Relaxed structures: BaSrZr2O6

Shear strain was applied to BaSrZr2O6 between [100] and [010]. The strain is the decrease of the right angle between them, in hundredths of a radian. Indices refer to the conventional cell of the ordered crystal (Amm2). On the cubic axes of the simpler crystal in which Sr and Ba aren't told apart, [010] is of the type <110> and [100] is of the type <100>. Only the atoms relaxed in the strained cells.

BaSrZr2O6 (Amm2), +1.12% shear strain between [100] and [010], relaxed in PBEsol (VASP):
{"group": "C2", "cell": {"a": 5.884, "b": 5.898, "c": 8.318, "beta": 90.64}, "sites": [["Ba", "2b", 0, 0.9987, 0.5], ["O", "2a", 0, 0.4793, 0], ["O", "2b", 0, 0.4904, 0.5], ["O", "4c", 0.245, 0.2384, 0.2442], ["O", "4c", 0.2481, 0.2399, 0.7568], ["Sr", "2a", 0, 0.0211, 0], ["Zr", "4c", 0.0007, 0.498, 0.7531]]}

BaSrZr2O6 (Amm2), +2.25% shear strain between [100] and [010], relaxed in PBEsol (VASP):
{"group": "C2", "cell": {"a": 5.884, "b": 5.898, "c": 8.318, "beta": 91.29}, "sites": [["Ba", "2b", 0, 0.9987, 0.5], ["O", "2a", 0, 0.4793, 0], ["O", "2b", 0, 0.4903, 0.5], ["O", "4c", 0.2441, 0.238, 0.2445], ["O", "4c", 0.2492, 0.2406, 0.7571], ["Sr", "2a", 0, 0.0209, 0], ["Zr", "4c", 0.0012, 0.498, 0.7531]]}

BaSrZr2O6 (Amm2), +3.38% shear strain between [100] and [010], relaxed in PBEsol (VASP):
{"group": "C2", "cell": {"a": 5.884, "b": 5.898, "c": 8.319, "beta": 91.94}, "sites": [["Ba", "2b", 0, 0.9986, 0.5], ["O", "2a", 0, 0.4791, 0], ["O", "2b", 0, 0.4901, 0.5], ["O", "4c", 0.243, 0.2375, 0.245], ["O", "4c", 0.2492, 0.7414, 0.2425], ["Sr", "2a", 0, 0.0206, 0], ["Zr", "4c", 0.0019, 0.4979, 0.7531]]}
